Relaxed structures: CuS

One point defect at a time was put into CuS: S vacancy (4-fold site); S vacancy (5-fold site); Cu vacancy (3-fold site). The perfect cell has 36 atoms. Its lattice was held, and the atoms relaxed.

CuS (P63/mmc), relaxed in PBE (Quantum ESPRESSO):
{"group": "P6_3/mmc", "cell": {"a": 3.804, "c": 16.493}, "sites": [["Cu", "2c", "1/3", "2/3", 0.25], ["Cu", "4f", "1/3", "2/3", 0.6068], ["S", "2d", "1/3", "2/3", 0.75], ["S", "4e", 0, 0, 0.0643]]}

A neutral S vacancy (4-fold site) in CuS (P63/mmc), 36-atom cell, relaxed in PBE (Quantum ESPRESSO):
{"group": "P31m", "cell": {"a": 6.589, "c": 16.493}, "sites": [["Cu", "3c", 0, 0.3318, 0.2391], ["Cu", "3c", 0, 0.3353, 0.8932], ["Cu", "3c", 0, 0.4157, 0.6168], ["Cu", "3c", 0, 0.6624, 0.7496], ["Cu", "3c", 0, 0.668, 0.1082], ["Cu", "3c", 0, 0.6891, 0.3975], ["S", "1a", 0, 0, 0.0626], ["S", "1a", 0, 0, 0.4522], ["S", "1a", 0, 0, 0.9338], ["S", "2b", "1/3", "2/3", 0.0639], ["S", "2b", "1/3", "2/3", 0.4291], ["S", "2b", "1/3", "2/3", 0.5582], ["S", "2b", "1/3", "2/3", 0.9354], ["S", "3c", 0, 0.3282, 0.7496], ["S", "3c", 0, 0.6654, 0.2507]]}

A neutral S vacancy (5-fold site) in CuS (P63/mmc), 36-atom cell, relaxed in PBE (Quantum ESPRESSO):
{"group": "P-62m", "cell": {"a": 6.589, "c": 16.493}, "sites": [["Cu", "1b", 0, 0, 0.5], ["Cu", "2d", "1/3", "2/3", 0.5], ["Cu", "2e", 0, 0, 0.1283], ["Cu", "3f", 0, 0.7582, 0], ["Cu", "4h", "1/3", "2/3", 0.1377], ["Cu", "6i", 0, 0.664, 0.3542], ["S", "2c", "1/3", "2/3", 0], ["S", "3g", 0, 0.6667, 0.5], ["S", "6i", 0, 0.331, 0.3102], ["S", "6i", 0, 0.3317, 0.1808]]}

A neutral Cu vacancy (3-fold site) in CuS (P63/mmc), 36-atom cell, relaxed in PBE (Quantum ESPRESSO):
{"group": "P-62m", "cell": {"a": 6.589, "c": 16.493}, "sites": [["Cu", "2d", "1/3", "2/3", 0.5], ["Cu", "2e", 0, 0, 0.1439], ["Cu", "3f", 0, 0.6666, 0], ["Cu", "4h", "1/3", "2/3", 0.1441], ["Cu", "6i", 0, 0.6688, 0.3606], ["S", "1a", 0, 0, 0], ["S", "2c", "1/3", "2/3", 0], ["S", "3g", 0, 0.6734, 0.5], ["S", "6i", 0, 0.3332, 0.187], ["S", "6i", 0, 0.3339, 0.3156]]}
